Relaxed structures: In6Ga2TeSe7

One point defect at a time was put into a sheet of In6Ga2TeSe7: Te-on-Ga antisite (next to 1 In, 1 Se and 2 Te); Ga-on-Se antisite (site 4 of 7); In vacancy (site 3 of 6). The perfect cell has 32 atoms. Its lattice was held, and the atoms relaxed.

A neutral Te-on-Ga antisite (next to 1 In, 1 Se and 2 Te) in a sheet of In6Ga2TeSe7, 32-atom cell, spin-polarized, relaxed in r2SCAN:
32
Lattice="0 -13.8961 0 8.016 0 0 0 0 18.4163" pbc="T T F"
Se 0.078 -2.412 6.4
Se 6.064 -12.695 6.531
Se 2.266 -12.68 6.571
Se 4.087 -2.344 6.593
Se 4.073 -9.155 6.664
Se 7.991 -9.199 6.679
Se 2.016 -5.966 6.714
Se 6.06 -5.945 6.706
In 0.177 -0.024 7.486
Ga 0.015 -7.022 7.837
Ga 4.044 -6.975 7.805
In 2.042 -3.531 7.803
In 6.12 -3.523 7.818
In 2.041 -10.351 7.866
In 4.193 -0.05 7.947
In 6.021 -10.441 7.98
Te 7.717 -13.724 10.219
In 3.987 -6.88 10.428
In 7.99 -7.005 10.483
In 1.988 -10.343 10.63
In 1.955 -3.454 10.575
In 6.144 -3.501 10.596
Ga 4.167 -0.2 10.591
In 5.86 -10.52 10.792
Se 4.06 -2.349 11.739
Te 2.093 -12.931 11.795
Se 1.971 -5.807 11.752
Se 6.007 -5.84 11.78
Se 7.946 -9.284 11.879
Se 3.913 -9.064 11.867
Se 0.037 -2.35 11.952
Te 5.129 -12.624 12.544

A neutral Te-on-Ga antisite (next to 1 In, 1 Se and 2 Te) in a sheet of In6Ga2TeSe7, 32-atom cell, spin-polarized, relaxed in PBEsol:
32
Lattice="0 -13.7668 0 7.9335 0 0 0 0 18.4163" pbc="T T F"
Se 0.082 -2.383 6.412
Se 6.003 -12.577 6.515
Se 2.245 -12.561 6.573
Se 4.051 -2.324 6.577
Se 4.032 -9.07 6.655
Se 7.908 -9.116 6.668
Se 1.996 -5.914 6.701
Se 6.002 -5.89 6.697
In 0.172 -0.018 7.537
Ga 0.019 -6.957 7.847
Ga 4.006 -6.907 7.817
In 2.03 -3.501 7.813
In 6.06 -3.491 7.831
In 2.02 -10.254 7.882
In 4.157 -0.052 7.942
In 5.959 -10.351 7.981
Te 7.549 -13.543 10.245
In 3.948 -6.817 10.425
In 7.911 -6.949 10.476
In 1.972 -10.256 10.626
In 6.089 -3.472 10.589
In 1.946 -3.423 10.563
Ga 4.144 -0.211 10.566
In 5.819 -10.446 10.77
Te 2.046 -12.833 11.772
Se 1.948 -5.753 11.769
Se 5.952 -5.79 11.797
Se 4.027 -2.329 11.757
Se 7.867 -9.203 11.891
Se 3.887 -8.989 11.872
Se 0.047 -2.273 11.915
Te 5.042 -12.508 12.542

A neutral Ga-on-Se antisite (site 4 of 7) in a sheet of In6Ga2TeSe7, 32-atom cell, spin-polarized, relaxed in r2SCAN:
32
Lattice="0 -13.8961 0 8.016 0 0 0 0 18.4163" pbc="T T F"
Se 4.009 -9.186 6.544
Se 8.015 -9.186 6.544
Se 6.012 -5.907 6.612
Se 0.005 -2.325 6.596
Se 4.003 -2.325 6.596
Se 6.012 -12.775 6.69
Se 2.004 -12.756 6.753
Se 2.004 -5.938 6.855
In 6.012 -10.381 7.811
In 2.004 -10.343 7.849
Ga 4.094 -7.047 7.759
Ga 7.93 -7.047 7.759
In 6.012 -3.525 7.812
In 2.004 -3.464 7.927
In 4.023 -0.056 8.007
In 8.001 -0.056 8.007
In 4.182 -7.08 10.409
In 7.842 -7.08 10.409
In 6.012 -10.404 10.59
In 2.004 -10.326 10.63
In 6.012 -3.473 10.592
Ga 4.043 -0.083 10.649
Ga 7.981 -0.083 10.649
In 2.004 -3.284 10.744
Ga 2.004 -5.808 11.131
Se 6.012 -5.804 11.838
Te 2.004 -12.848 11.919
Se 4.047 -9.245 11.908
Se 7.977 -9.245 11.908
Se 4.082 -2.191 11.891
Se 7.942 -2.191 11.891
Te 6.012 -12.829 11.987

A neutral Ga-on-Se antisite (site 4 of 7) in a sheet of In6Ga2TeSe7, 32-atom cell, spin-polarized, relaxed in PBEsol:
32
Lattice="0 -13.7668 0 7.9335 0 0 0 0 18.4163" pbc="T T F"
Se 0 -9.105 6.535
Se 3.967 -9.105 6.535
Se 5.95 -5.837 6.586
Se 0.004 -2.297 6.58
Se 3.963 -2.297 6.58
Se 5.95 -12.656 6.684
Se 1.983 -12.633 6.753
Se 1.983 -5.874 6.876
In 5.95 -10.282 7.827
Ga 4.068 -6.98 7.76
Ga 7.832 -6.98 7.76
In 5.95 -3.484 7.823
In 1.983 -10.241 7.871
In 1.983 -3.405 7.95
In 3.983 -0.06 8.016
In 7.917 -0.06 8.016
In 4.189 -7.038 10.389
In 7.711 -7.038 10.389
In 5.95 -10.311 10.588
In 1.983 -10.219 10.632
In 5.95 -3.439 10.585
Ga 4.003 -0.087 10.638
Ga 7.897 -0.087 10.638
In 1.983 -3.25 10.746
Ga 1.983 -5.783 11.038
Te 1.983 -12.728 11.919
Se 4.01 -9.156 11.933
Se 7.89 -9.156 11.933
Se 5.95 -5.741 11.863
Se 4.045 -2.172 11.913
Se 7.855 -2.172 11.913
Te 5.95 -12.714 11.996

A neutral In vacancy (site 3 of 6) in a sheet of In6Ga2TeSe7, 32-atom cell, spin-polarized, relaxed in r2SCAN:
31
Lattice="0 -13.8961 0 8.016 0 0 0 0 18.4163" pbc="T T F"
Se 2.004 -5.763 6.535
Se 6.012 -5.792 6.495
Se 0.19 -9.092 6.749
Se 3.818 -9.092 6.749
Se 0.016 -2.17 6.654
Se 3.992 -2.17 6.654
Se 6.012 -12.776 6.873
Se 2.004 -12.427 7.366
In 6.012 -10.246 7.577
Ga 4.017 -6.799 7.626
Ga 8.007 -6.799 7.626
In 6.012 -3.45 7.806
In 2.004 -3.441 7.843
In 4.032 -0.03 8.274
In 7.992 -0.03 8.274
In 2.004 -10.102 8.638
In 0.011 -6.932 10.242
In 3.997 -6.932 10.242
In 6.012 -10.585 10.41
In 6.012 -3.611 10.601
In 2.004 -3.542 10.628
Se 0.36 -9.517 10.832
Se 3.648 -9.517 10.832
Ga 0.055 -0.225 10.898
Ga 3.953 -0.225 10.898
Se 6.012 -6.053 11.707
Se 2.004 -5.964 11.694
Se 4.038 -2.463 11.931
Se 7.986 -2.463 11.931
Te 2.004 -12.857 12.006
Te 6.012 -12.863 12.041

A neutral In vacancy (site 3 of 6) in a sheet of In6Ga2TeSe7, 32-atom cell, spin-polarized, relaxed in PBEsol:
31
Lattice="0 -13.7668 0 7.9335 0 0 0 0 18.4163" pbc="T T F"
Se 1.983 -5.698 6.522
Se 5.95 -5.732 6.489
Se 0.013 -2.149 6.64
Se 3.954 -2.149 6.64
Se 0.209 -9.011 6.748
Se 3.757 -9.011 6.748
Se 5.95 -12.654 6.897
Se 1.983 -12.324 7.327
In 5.95 -10.131 7.585
Ga 3.971 -6.726 7.638
Ga 7.929 -6.726 7.638
In 5.95 -3.417 7.824
In 1.983 -3.404 7.855
In 3.981 -0.044 8.285
In 7.919 -0.044 8.285
In 1.983 -10.037 8.637
In 0.013 -6.872 10.239
In 3.953 -6.872 10.239
In 5.95 -10.489 10.414
In 5.95 -3.576 10.601
In 1.983 -3.511 10.622
Se 0.39 -9.448 10.83
Se 3.577 -9.448 10.83
Ga 0.069 -0.222 10.889
Ga 3.897 -0.222 10.889
Se 5.95 -6.003 11.718
Se 1.983 -5.913 11.71
Se 3.991 -2.44 11.949
Se 7.909 -2.44 11.949
Te 5.95 -12.75 12.034
Te 1.983 -12.661 11.963

A neutral In vacancy (site 3 of 6) in a sheet of In6Ga2TeSe7, 32-atom cell, spin-polarized, relaxed in r2SCAN+D3(BJ):
31
Lattice="0 -13.8159 0 7.9841 0 0 0 0 18.4163" pbc="T T F"
Se 5.988 -5.759 6.494
Se 1.996 -5.729 6.536
Se 0.016 -2.159 6.651
Se 3.976 -2.159 6.651
Se 0.193 -9.046 6.756
Se 3.799 -9.046 6.756
Se 5.988 -12.711 6.85
Se 1.996 -12.359 7.365
In 5.988 -10.196 7.585
Ga 4.001 -6.76 7.63
Ga 7.975 -6.76 7.63
In 5.988 -3.431 7.813
In 1.996 -3.421 7.85
In 4.023 -0.03 8.271
In 7.953 -0.03 8.271
In 1.996 -10.047 8.65
In 0.009 -6.888 10.24
In 3.983 -6.888 10.24
In 5.988 -10.526 10.405
In 5.988 -3.589 10.6
In 1.996 -3.52 10.626
Se 0.36 -9.465 10.838
Se 3.632 -9.465 10.838
Ga 0.047 -0.219 10.887
Ga 3.945 -0.219 10.887
Se 5.988 -6.02 11.715
Se 1.996 -5.932 11.7
Se 4.02 -2.444 11.934
Se 7.956 -2.444 11.934
Te 1.996 -12.759 11.98
Te 5.988 -12.786 12.051
